Relaxed structures: ReO3

The amount of N in ReO3 was varied, by putting it in place of one O atom in cells of 64, 32 and 16 atoms. In each cell the atoms and the lattice relaxed.

ReO3 (Pm-3m), relaxed in LDA (Quantum ESPRESSO):
{"group": "Pm-3m", "cell": {"a": 3.73}, "sites": [["O", "3d", 0, 0, 0.5], ["Re", "1a", 0, 0, 0]]}

ReO3 (Pm-3m), relaxed in r2SCAN+rVV10 (VASP):
{"group": "Pm-3m", "cell": {"a": 3.76}, "sites": [["O", "3d", 0, 0, 0.5], ["Re", "1a", 0, 0, 0]]}

N substituting for O in ReO3 (Pm-3m), 2.08% N, relaxed in r2SCAN (our DFT code):
{"group": "I4/mmm", "cell": {"a": 10.597, "c": 15.0}, "sites": [["N", "2a", 0, 0, 0], ["O", "2b", 0, 0, 0.5], ["O", "4c", 0, 0.5, 0], ["O", "4d", 0, 0.5, 0.25], ["O", "4e", 0, 0, 0.253], ["O", "8f", 0.25, 0.25, 0.25], ["O", "8h", 0.2495, 0.2495, 0], ["O", "16m", 0.1252, 0.1252, 0.3758], ["O", "16m", 0.1258, 0.1258, 0.1256], ["O", "32o", 0.1248, 0.375, 0.125], ["Re", "4e", 0, 0, 0.1204], ["Re", "4e", 0, 0, 0.3738], ["Re", "8g", 0, 0.5, 0.125], ["Re", "16m", 0.2495, 0.2495, 0.125]]}

N substituting for O in ReO3 (Pm-3m), 2.08% N, relaxed in PBEsol (our DFT code):
{"group": "I4/mmm", "cell": {"a": 10.598, "c": 15.001}, "sites": [["N", "2a", 0, 0, 0], ["O", "2b", 0, 0, 0.5], ["O", "4c", 0, 0.5, 0], ["O", "4d", 0, 0.5, 0.25], ["O", "4e", 0, 0, 0.2526], ["O", "8f", 0.25, 0.25, 0.25], ["O", "8h", 0.2497, 0.2497, 0], ["O", "16m", 0.1252, 0.1252, 0.3757], ["O", "16m", 0.1258, 0.1258, 0.1255], ["O", "32o", 0.1249, 0.3751, 0.125], ["Re", "4e", 0, 0, 0.1209], ["Re", "4e", 0, 0, 0.374], ["Re", "8g", 0, 0.5, 0.125], ["Re", "16m", 0.2495, 0.2495, 0.125]]}

N substituting for O in ReO3 (Pm-3m), 2.08% N, relaxed in HSE06 (our DFT code):
{"group": "I4/mmm", "cell": {"a": 10.544, "c": 14.928}, "sites": [["N", "2a", 0, 0, 0], ["O", "2b", 0, 0, 0.5], ["O", "4c", 0, 0.5, 0], ["O", "4d", 0, 0.5, 0.25], ["O", "4e", 0, 0, 0.2535], ["O", "8f", 0.25, 0.25, 0.25], ["O", "8h", 0.2497, 0.2497, 0], ["O", "16m", 0.1252, 0.1252, 0.3758], ["O", "16m", 0.1261, 0.1261, 0.1253], ["O", "32o", 0.1248, 0.3751, 0.125], ["Re", "4e", 0, 0, 0.1202], ["Re", "4e", 0, 0, 0.3737], ["Re", "8g", 0, 0.5, 0.125], ["Re", "16m", 0.2494, 0.2494, 0.125]]}

N substituting for O in ReO3 (Pm-3m), 4.17% N, relaxed in r2SCAN (our DFT code):
{"group": "P4/mmm", "cell": {"a": 7.498, "c": 7.498}, "sites": [["N", "1a", 0, 0, 0], ["O", "1b", 0, 0, 0.5], ["O", "1c", 0.5, 0.5, 0], ["O", "1d", 0.5, 0.5, 0.5], ["O", "2e", 0, 0.5, 0.5], ["O", "2f", 0, 0.5, 0], ["O", "8s", 0, 0.2522, 0.2505], ["O", "8t", 0.2505, 0.5, 0.2501], ["Re", "2g", 0, 0, 0.2446], ["Re", "2h", 0.5, 0.5, 0.25], ["Re", "4i", 0, 0.5, 0.2503]]}

N substituting for O in ReO3 (Pm-3m), 4.17% N, relaxed in PBEsol (our DFT code):
{"group": "P4/mmm", "cell": {"a": 7.499, "c": 7.5}, "sites": [["N", "1a", 0, 0, 0], ["O", "1b", 0, 0, 0.5], ["O", "1c", 0.5, 0.5, 0], ["O", "1d", 0.5, 0.5, 0.5], ["O", "2e", 0, 0.5, 0.5], ["O", "2f", 0, 0.5, 0], ["O", "8s", 0, 0.252, 0.2504], ["O", "8t", 0.2504, 0.5, 0.2501], ["Re", "2g", 0, 0, 0.245], ["Re", "2h", 0.5, 0.5, 0.25], ["Re", "4i", 0, 0.5, 0.2502]]}

N substituting for O in ReO3 (Pm-3m), 4.17% N, relaxed in HSE06 (our DFT code):
{"group": "P4/mmm", "cell": {"a": 7.461, "c": 7.46}, "sites": [["N", "1a", 0, 0, 0], ["O", "1b", 0, 0, 0.5], ["O", "1c", 0.5, 0.5, 0], ["O", "1d", 0.5, 0.5, 0.5], ["O", "2e", 0, 0.5, 0.5], ["O", "2f", 0, 0.5, 0], ["O", "8s", 0, 0.2526, 0.2503], ["O", "8t", 0.2507, 0.5, 0.2501], ["Re", "2g", 0, 0, 0.2448], ["Re", "2h", 0.5, 0.5, 0.25], ["Re", "4i", 0, 0.5, 0.2503]]}

N substituting for O in ReO3 (Pm-3m), 8.33% N, relaxed in r2SCAN (our DFT code):
{"group": "I4/mmm", "cell": {"a": 7.501, "c": 7.504}, "sites": [["N", "2b", 0, 0, 0.5], ["O", "2a", 0, 0, 0], ["O", "4c", 0, 0.5, 0], ["O", "16n", 0, 0.2518, 0.2497], ["Re", "4d", 0, 0.5, 0.25], ["Re", "4e", 0, 0, 0.2555]]}

N substituting for O in ReO3 (Pm-3m), 8.33% N, relaxed in PBEsol (our DFT code):
{"group": "I4/mmm", "cell": {"a": 7.501, "c": 7.508}, "sites": [["N", "2b", 0, 0, 0.5], ["O", "2a", 0, 0, 0], ["O", "4c", 0, 0.5, 0], ["O", "16n", 0, 0.2517, 0.2497], ["Re", "4d", 0, 0.5, 0.25], ["Re", "4e", 0, 0, 0.2551]]}

N substituting for O in ReO3 (Pm-3m), 8.33% N, relaxed in LDA (Quantum ESPRESSO):
{"group": "I4/mmm", "cell": {"a": 7.468, "c": 7.477}, "sites": [["N", "2b", 0, 0, 0.5], ["O", "2a", 0, 0, 0], ["O", "4c", 0, 0.5, 0], ["O", "16n", 0, 0.2516, 0.2496], ["Re", "4d", 0, 0.5, 0.25], ["Re", "4e", 0, 0, 0.255]]}

N substituting for O in ReO3 (Pm-3m), 8.33% N, relaxed in r2SCAN+rVV10 (VASP):
{"group": "I4/mmm", "cell": {"a": 7.53, "c": 7.53}, "sites": [["N", "2b", 0, 0, 0.5], ["O", "2a", 0, 0, 0], ["O", "4c", 0, 0.5, 0], ["O", "16n", 0, 0.2518, 0.2498], ["Re", "4d", 0, 0.5, 0.25], ["Re", "4e", 0, 0, 0.2557]]}

N substituting for O in ReO3 (Pm-3m), 8.33% N, relaxed in HSE06 (our DFT code):
{"group": "I4/mmm", "cell": {"a": 7.465, "c": 7.466}, "sites": [["N", "2b", 0, 0, 0.5], ["O", "2a", 0, 0, 0], ["O", "4c", 0, 0.5, 0], ["O", "16n", 0, 0.252, 0.2498], ["Re", "4d", 0, 0.5, 0.25], ["Re", "4e", 0, 0, 0.2553]]}
